Relaxed structures: CdHg2Te3

One point defect at a time was put into CdHg2Te3: Cd vacancy (site 1 of 2); Hg vacancy (site 1 of 4); Li interstitial. The perfect cell has 36 atoms. Its lattice was held, and the atoms relaxed.

A neutral Cd vacancy (site 1 of 2) in CdHg2Te3 (P3m1), 36-atom cell, relaxed in r2SCAN:
{"group": "P31m", "cell": {"a": 8.05, "c": 22.748}, "sites": [["Cd", "2b", "1/3", "2/3", 0.4938], ["Cd", "3c", 0, 0.6666, 0.83], ["Hg", "1a", 0, 0, 0.0005], ["Hg", "2b", "1/3", "2/3", 0.0003], ["Hg", "3c", 0, 0.319, 0.6603], ["Hg", "3c", 0, 0.3341, 0.1707], ["Hg", "3c", 0, 0.6567, 0.3432], ["Te", "1a", 0, 0, 0.126], ["Te", "1a", 0, 0, 0.6109], ["Te", "2b", "1/3", "2/3", 0.1258], ["Te", "2b", "1/3", "2/3", 0.623], ["Te", "3c", 0, 0.3291, 0.2949], ["Te", "3c", 0, 0.3327, 0.7885], ["Te", "3c", 0, 0.6666, 0.9568], ["Te", "3c", 0, 0.6884, 0.4645]]}

A neutral Cd vacancy (site 1 of 2) in CdHg2Te3 (P3m1), 36-atom cell, relaxed in PBEsol:
{"group": "P31m", "cell": {"a": 7.972, "c": 22.506}, "sites": [["Cd", "2b", "1/3", "2/3", 0.4934], ["Cd", "3c", 0, 0.6662, 0.8296], ["Hg", "1a", 0, 0, 0.0001], ["Hg", "2b", "1/3", "2/3", 0], ["Hg", "3c", 0, 0.3179, 0.6595], ["Hg", "3c", 0, 0.3339, 0.1711], ["Hg", "3c", 0, 0.6614, 0.3439], ["Te", "1a", 0, 0, 0.1262], ["Te", "1a", 0, 0, 0.6073], ["Te", "2b", "1/3", "2/3", 0.126], ["Te", "2b", "1/3", "2/3", 0.6228], ["Te", "3c", 0, 0.3315, 0.296], ["Te", "3c", 0, 0.3322, 0.7875], ["Te", "3c", 0, 0.6665, 0.9565], ["Te", "3c", 0, 0.6931, 0.4665]]}

A neutral Hg vacancy (site 1 of 4) in CdHg2Te3 (P3m1), 36-atom cell, relaxed in r2SCAN:
{"group": "P31m", "cell": {"a": 8.05, "c": 22.748}, "sites": [["Cd", "1a", 0, 0, 0.5013], ["Cd", "2b", "1/3", "2/3", 0.501], ["Cd", "3c", 0, 0.6657, 0.8407], ["Hg", "2b", "1/3", "2/3", 0.9859], ["Hg", "3c", 0, 0.3244, 0.1608], ["Hg", "3c", 0, 0.3338, 0.6713], ["Hg", "3c", 0, 0.6669, 0.3317], ["Te", "1a", 0, 0, 0.1152], ["Te", "1a", 0, 0, 0.6269], ["Te", "2b", "1/3", "2/3", 0.122], ["Te", "2b", "1/3", "2/3", 0.6266], ["Te", "3c", 0, 0.3331, 0.289], ["Te", "3c", 0, 0.3334, 0.7958], ["Te", "3c", 0, 0.6667, 0.4584], ["Te", "3c", 0, 0.6912, 0.9643]]}

A neutral Hg vacancy (site 1 of 4) in CdHg2Te3 (P3m1), 36-atom cell, relaxed in PBEsol:
{"group": "P31m", "cell": {"a": 7.972, "c": 22.506}, "sites": [["Cd", "1a", 0, 0, 0.5011], ["Cd", "2b", "1/3", "2/3", 0.5009], ["Cd", "3c", 0, 0.6657, 0.842], ["Hg", "2b", "1/3", "2/3", 0.9887], ["Hg", "3c", 0, 0.3214, 0.1594], ["Hg", "3c", 0, 0.3338, 0.6716], ["Hg", "3c", 0, 0.6665, 0.3308], ["Te", "1a", 0, 0, 0.11], ["Te", "1a", 0, 0, 0.6271], ["Te", "2b", "1/3", "2/3", 0.1218], ["Te", "2b", "1/3", "2/3", 0.6268], ["Te", "3c", 0, 0.3327, 0.2873], ["Te", "3c", 0, 0.3334, 0.797], ["Te", "3c", 0, 0.6666, 0.4577], ["Te", "3c", 0, 0.6944, 0.9662]]}

A neutral Li interstitial in CdHg2Te3 (P3m1), 36-atom cell, relaxed in r2SCAN:
{"group": "P31m", "cell": {"a": 8.05, "c": 22.748}, "sites": [["Cd", "3c", 0, 0.3317, 0.8348], ["Cd", "3c", 0, 0.6668, 0.5053], ["Hg", "1a", 0, 0, 0.147], ["Hg", "1a", 0, 0, 0.667], ["Hg", "2b", "1/3", "2/3", 0.1665], ["Hg", "2b", "1/3", "2/3", 0.6699], ["Hg", "3c", 0, 0.3321, 0.3282], ["Hg", "3c", 0, 0.6623, 0.9982], ["Li", "1a", 0, 0, 0.41], ["Te", "1a", 0, 0, 0.2871], ["Te", "1a", 0, 0, 0.7926], ["Te", "2b", "1/3", "2/3", 0.293], ["Te", "2b", "1/3", "2/3", 0.7947], ["Te", "3c", 0, 0.3303, 0.9596], ["Te", "3c", 0, 0.3312, 0.4589], ["Te", "3c", 0, 0.6606, 0.1251], ["Te", "3c", 0, 0.6649, 0.6282]]}

A neutral Li interstitial in CdHg2Te3 (P3m1), 36-atom cell, relaxed in PBEsol:
{"group": "P31m", "cell": {"a": 7.972, "c": 22.506}, "sites": [["Cd", "3c", 0, 0.3322, 0.8346], ["Cd", "3c", 0, 0.6692, 0.5046], ["Hg", "1a", 0, 0, 0.1513], ["Hg", "1a", 0, 0, 0.6671], ["Hg", "2b", "1/3", "2/3", 0.1663], ["Hg", "2b", "1/3", "2/3", 0.6691], ["Hg", "3c", 0, 0.3321, 0.3294], ["Hg", "3c", 0, 0.6634, 0.9985], ["Li", "1a", 0, 0, 0.4103], ["Te", "1a", 0, 0, 0.2867], ["Te", "1a", 0, 0, 0.7926], ["Te", "2b", "1/3", "2/3", 0.2927], ["Te", "2b", "1/3", "2/3", 0.7941], ["Te", "3c", 0, 0.3309, 0.9594], ["Te", "3c", 0, 0.3334, 0.4588], ["Te", "3c", 0, 0.6612, 0.125], ["Te", "3c", 0, 0.6652, 0.6279]]}
